Relaxed structures: CaFeC

Films of CaFeC were cut with (100) or (101) faces. Each has the bulk's composition, and bare surfaces. Indices refer to the conventional cell of the ordered crystal (P4/nmm). The in-plane lattice was held at the bulk's, and all atoms relaxed.

CaFeC (P4/nmm), relaxed in PBEsol:
{"group": "P4/nmm", "origin": 2, "cell": {"a": 3.424, "c": 7.979}, "sites": [["C", "2c", 0.25, 0.25, 0.1066], ["Ca", "2c", 0.25, 0.25, 0.7077], ["Fe", "2a", 0.25, 0.75, 0]]}

The (100) surface of CaFeC (P4/nmm), 12.0 Å film, relaxed in r2SCAN:
21
Lattice="3.442 0 0 0 8.0847 0 0 0 23.272" pbc="T T F"
Ca 1.721 2.216 6.455
Fe 0 8.018 6.543
C 1.721 7.289 6.613
Ca 0 5.69 8.027
Fe 1.721 0.028 8.234
C 0 0.849 8.205
Fe 0 0.01 9.924
Ca 1.721 2.41 9.914
C 1.721 7.271 9.949
Fe 1.721 0.055 11.636
C 0 0.889 11.636
Ca 0 5.756 11.636
Fe 0 0.01 13.348
C 1.721 7.271 13.323
Ca 1.721 2.41 13.358
Fe 1.721 0.028 15.038
C 0 0.849 15.067
Ca 0 5.69 15.245
C 1.721 7.289 16.659
Fe 0 8.018 16.729
Ca 1.721 2.216 16.817

The (100) surface of CaFeC (P4/nmm), 12.0 Å film, relaxed in PBEsol:
21
Lattice="3.424 0 0 0 7.9786 0 0 0 23.272" pbc="T T F"
Ca 1.712 2.191 6.488
C 1.712 7.175 6.626
Fe 0 7.907 6.555
Ca 0 5.617 8.071
Fe 1.712 0.026 8.246
C 0 0.861 8.212
Fe 0 0.016 9.929
Ca 1.712 2.38 9.922
C 1.712 7.159 9.952
Fe 1.712 0.051 11.636
C 0 0.895 11.636
Ca 0 5.677 11.636
Fe 0 0.016 13.343
C 1.712 7.159 13.32
Ca 1.712 2.38 13.35
Fe 1.712 0.026 15.026
C 0 0.861 15.06
Ca 0 5.617 15.201
C 1.712 7.175 16.646
Fe 0 7.907 16.717
Ca 1.712 2.191 16.784

The (101) surface of CaFeC (P4/nmm), 12.6 Å film, relaxed in r2SCAN:
24
Lattice="8.7868 0 0 0 3.442 0 0 0 24.6834" pbc="T T F"
C 7.313 0 6.657
Fe 8.003 1.721 6.879
Ca 5.323 1.721 7.34
Ca 1.435 0 7.652
Fe 7.465 0 8.471
C 8.237 1.721 8.772
C 5.988 0 9.674
Fe 6.743 1.721 9.996
Ca 3.913 1.721 10.548
Ca 0.136 0 10.957
Fe 6.073 0 11.571
C 6.835 1.721 11.916
C 4.589 0 12.768
Fe 5.352 1.721 13.113
Ca 2.502 1.721 13.727
Ca 7.512 0 14.135
Fe 4.682 0 14.687
C 5.436 1.721 15.01
C 3.188 0 15.912
Fe 3.959 1.721 16.212
Ca 1.203 1.721 17.032
Ca 6.101 0 17.344
Fe 3.421 0 17.805
C 4.111 1.721 18.027

The (101) surface of CaFeC (P4/nmm), 12.6 Å film, relaxed in PBEsol:
24
Lattice="8.6823 0 0 0 3.424 0 0 0 24.6834" pbc="T T F"
C 7.251 0 6.675
Fe 7.933 1.712 6.9
Ca 5.276 1.712 7.39
Ca 1.432 0 7.685
Fe 7.392 0 8.491
C 8.174 1.712 8.795
C 5.908 0 9.677
Fe 6.676 1.712 10.01
Ca 3.868 1.712 10.566
Ca 0.147 0 10.961
Fe 6.003 0 11.573
C 6.775 1.712 11.924
C 4.514 0 12.759
Fe 5.285 1.712 13.11
Ca 2.459 1.712 13.722
Ca 7.42 0 14.117
Fe 4.612 0 14.673
C 5.381 1.712 15.006
C 3.114 0 15.888
Fe 3.896 1.712 16.192
Ca 1.174 1.712 16.998
Ca 6.013 0 17.293
Fe 3.355 0 17.783
C 4.038 1.712 18.009
